Relaxed structures from a DFT study of vanadium (V, which isn't a vacancy) on La's site in La2O3 (P-3m1)

They can include metastable forms and reference structures, such as a clean host or a free molecule. Learned potentials proposed many of the starting structures, and made any amorphous part.

A periodic cell (La23O36V, charge -3, net moment 3 μB), relaxed in HSE06:
60
Lattice="7.8705 0 -6.1266 -3.9353 6.8161 -6.1266 3.9353 6.8161 6.1266" pbc="T T T"
O 3.887 9.01 -8.395
O 1.961 5.652 -8.35
O 5.906 5.713 -8.291
La 5.945 8.062 -7.783
La 3.931 4.539 -7.667
La 1.952 7.92 -7.728
O 5.57 3.532 -6.259
O 2.024 10.197 -6.151
O 5.914 10.16 -6.196
O 0.026 6.627 -6.15
O 3.827 6.767 -6.09
La 3.908 9.069 -4.669
La 3.911 2.28 -4.564
La -1.97 5.625 -4.624
La 1.92 5.68 -4.594
La 5.809 5.651 -4.639
La 7.878 9.03 -4.646
La -0.02 9.178 -4.579
La 5.958 12.526 -4.647
V 8.723 2.747 -4.173
O 7.753 4.584 -4.089
O -1.901 7.853 -4.106
O 5.691 1.034 -3.958
O 1.972 7.923 -3.957
O 5.882 7.922 -4.011
O 7.877 11.313 -3.98
O 3.98 11.352 -4.033
O 3.875 4.542 -3.872
O -0.005 4.518 -3.847
O 3.949 9.087 -2.254
O 5.883 5.65 -2.192
O 0.15 9.057 -2.169
O 7.827 9.064 -2.235
O 2.008 12.485 -2.191
O -0.018 2.288 -2.051
O 1.946 5.649 -2.094
O 9.742 5.832 -2.123
O 3.876 2.262 -2.047
La 7.903 4.448 -1.651
La -0.107 11.369 -1.614
La 3.933 4.529 -1.461
La 2.024 7.928 -1.494
La 5.893 7.926 -1.547
La 3.944 11.344 -1.545
La 1.883 1.08 -1.381
La -0.035 4.55 -1.397
La 9.795 8.033 -1.426
O 0.013 13.32 -0.154
O 4.011 6.901 -0.06
O 0.055 6.874 -0.002
O 7.755 6.952 0
O 2.089 10.154 0.047
O 5.831 10.221 0.012
O 2.001 3.461 0.104
La 5.997 5.748 1.502
La 1.947 5.63 1.583
La 3.93 9.097 1.57
O 4.056 4.672 2.083
O 1.986 7.98 2.218
O 5.872 7.976 2.274

A periodic cell (La23O36V, charge -4, net moment 4 μB), relaxed in DD-RSH-CAM:
60
Lattice="7.8705 0 -6.1266 -3.9353 6.8161 -6.1266 3.9353 6.8161 6.1266" pbc="T T T"
O 1.816 5.709 -8.262
O 6.073 5.847 -8.284
La 4.011 4.691 -7.671
La 5.856 8.031 -7.678
La 2.054 7.963 -7.532
O 3.972 9.229 -7.097
O 5.758 3.765 -6.363
O 3.928 6.559 -6.055
O -0.213 6.882 -6.004
O 6.376 10.296 -5.994
O 5.919 1.14 -4.971
La 5.911 5.523 -4.65
La 1.925 5.66 -4.654
La 4.02 9.055 -4.692
La -0.062 9.192 -4.652
La 3.918 2.25 -4.635
La 7.942 9.062 -4.57
La 6.115 12.477 -4.569
La -2.029 5.945 -4.519
O 1.987 7.993 -4.171
V 7.625 1.987 -4.091
O 5.948 7.913 -4.057
O 4.01 11.324 -4.088
O 3.846 4.461 -4.004
O -2.15 8.345 -3.951
O 7.936 4.361 -3.905
O -0.054 4.524 -3.949
O 8.035 11.289 -3.882
O 3.982 2.089 -2.255
O 1.951 5.732 -2.312
O 5.855 5.71 -2.308
O 3.931 9.059 -2.26
O 0.027 9.011 -2.248
O 2.064 12.453 -2.249
O 0.009 2.262 -2.079
O 7.886 9.065 -2.101
O 9.775 5.716 -2.01
La 3.916 4.486 -1.587
La 1.987 7.942 -1.571
La 5.893 7.931 -1.554
La 3.923 11.274 -1.578
La 1.974 1.063 -1.506
La 0.042 4.547 -1.489
La 7.751 4.636 -1.522
La 0.034 11.335 -1.476
La 9.867 8.014 -1.347
O 2.223 3.631 -0.195
O 7.488 6.744 -0.111
O 3.942 6.872 -0.069
O 2.022 10.004 -0.099
O 0.283 13.28 -0.132
O 5.558 3.672 0.022
O 5.766 10.204 0.005
O 0.171 6.696 0.063
La 5.884 5.665 1.481
La 3.909 9.088 1.533
La 1.905 5.627 1.585
O 2.024 7.907 2.238
O 5.863 7.961 2.196
O 3.879 4.601 2.265

A periodic cell (La23O36V, charge -3, net moment 3 μB), relaxed in DD-RSH-CAM:
60
Lattice="7.8705 0 -6.1266 -3.9353 6.8161 -6.1266 3.9353 6.8161 6.1266" pbc="T T T"
O 1.958 5.648 -8.354
O 3.885 8.994 -8.385
O 5.91 5.711 -8.291
La 5.951 8.065 -7.777
La 3.929 4.544 -7.674
La 1.955 7.916 -7.724
O 5.545 3.526 -6.25
O 2.047 10.182 -6.167
O 5.906 10.161 -6.204
O 0.011 6.609 -6.141
O 3.814 6.756 -6.087
La 3.901 9.073 -4.663
La 3.918 2.279 -4.562
La -1.965 5.625 -4.622
La 5.812 5.647 -4.631
La 1.922 5.68 -4.588
La 7.877 9.03 -4.643
La -0.022 9.18 -4.564
La 5.964 12.527 -4.643
V 8.682 2.717 -4.171
O 7.75 4.573 -4.093
O -1.902 7.853 -4.098
O 5.879 7.919 -4.018
O 7.881 11.315 -3.981
O 3.979 11.359 -4.04
O 5.69 1.033 -3.945
O 3.879 4.544 -3.862
O 1.97 7.919 -3.949
O 0.001 4.521 -3.84
O 3.949 9.089 -2.259
O 5.889 5.652 -2.193
O 0.16 9.055 -2.157
O 7.826 9.069 -2.247
O 2.005 12.486 -2.203
O 1.959 5.652 -2.082
O 9.732 5.84 -2.13
O -0.023 2.291 -2.049
O 3.88 2.265 -2.038
La 7.909 4.431 -1.651
La 5.892 7.929 -1.555
La 3.94 11.346 -1.551
La -0.118 11.373 -1.627
La 3.945 4.528 -1.467
La 2.033 7.932 -1.491
La 1.886 1.081 -1.393
La -0.024 4.56 -1.412
La 9.786 8.033 -1.443
O 0.014 13.317 -0.153
O 4.037 6.926 -0.065
O 0.051 6.872 -0.001
O 7.758 6.981 0.008
O 5.83 10.232 0.008
O 1.988 3.44 0.105
O 2.107 10.152 0.057
La 6 5.765 1.507
La 1.939 5.625 1.584
La 3.93 9.099 1.573
O 4.061 4.68 2.055
O 1.984 7.98 2.212
O 5.874 7.985 2.281
